Orthorhombic BaSrNi2Ru2Ge4 from first principles

BaSrNi2Ru2Ge4 was modelled from CaNiRuGe2 (I-4m2) by replacing 50% of the Ca by Ba in an ordered pattern, then replacing Ca by Sr.

How was it computed?
r2SCAN: meta-GGA DFT, gave the structure
HSE06: hybrid DFT, relaxed for itself
PBEsol: plane-wave DFT, relaxed for itself

Computing times, on virtual CPUs of a shared AMD EPYC server
Method | k-points | One run
r2SCAN | 6×7×7 | 3.3 min on 1 CPU
PBEsol | 6×7×7 | 2.1 min on 1 CPU
r2SCAN (second run) | 6×7×7 | 2 min on 1 CPU
HSE06 | 6×7×7 | 1.7 min on 12 CPUs
One run is the wall time to compute the 10-atom cell from scratch, at fixed geometry with those k-points, plus any analysis of its bands, orbitals and charges, which differs between methods.

The properties listed below are for a state with no moment on Ni. HSE06 tends to make a metal's bands too wide and its moments too large, so a GGA is often nearer to measurement. The density of states is a broadened average over interpolated bands, and can be 20% or more from the value at the Fermi level itself.

Where are the atoms?
The crystal is orthorhombic (C222). Its primitive cell in JSON:
{"lattice_angstrom": [[-4.0692, 4.0692, 0.0], [-4.0689, -4.0689, 0.0], [2.0344, 2.0344, 5.9823]], "species": ["Ba", "Sr", "Ni", "Ni", "Ge", "Ge", "Ge", "Ge", "Ru", "Ru"], "fractional": [[0.0, 0.0, 0.0], [0.5, 0.5, 0.0], [0.7488, 0.0, 0.5], [0.2512, 0.5, 0.5], [0.0, 0.3541, 0.7082], [0.5, 0.8559, 0.7118], [0.5, 0.1441, 0.2882], [0.0, 0.6459, 0.2918], [0.7479, 0.5, 0.5], [0.2521, 0.0, 0.5]]}

What is known of its stability?
At 0 K, r2SCAN finds no imaginary vibration at the zone centre.

What does the calculation predict?
Method | Formation energy (eV/atom) | Volume per atom (Å³) | Bulk modulus (GPa) | Density of states at E_F (states/eV per atom)
r2SCAN | −0.516 | 19.81 | n/a | 0.32
HSE06 | −0.527 | 19.56 | n/a | 0.23
PBEsol | −0.491 | 18.95 | 75 | 0.40

It has no band gap in r2SCAN. It has none in HSE06 either.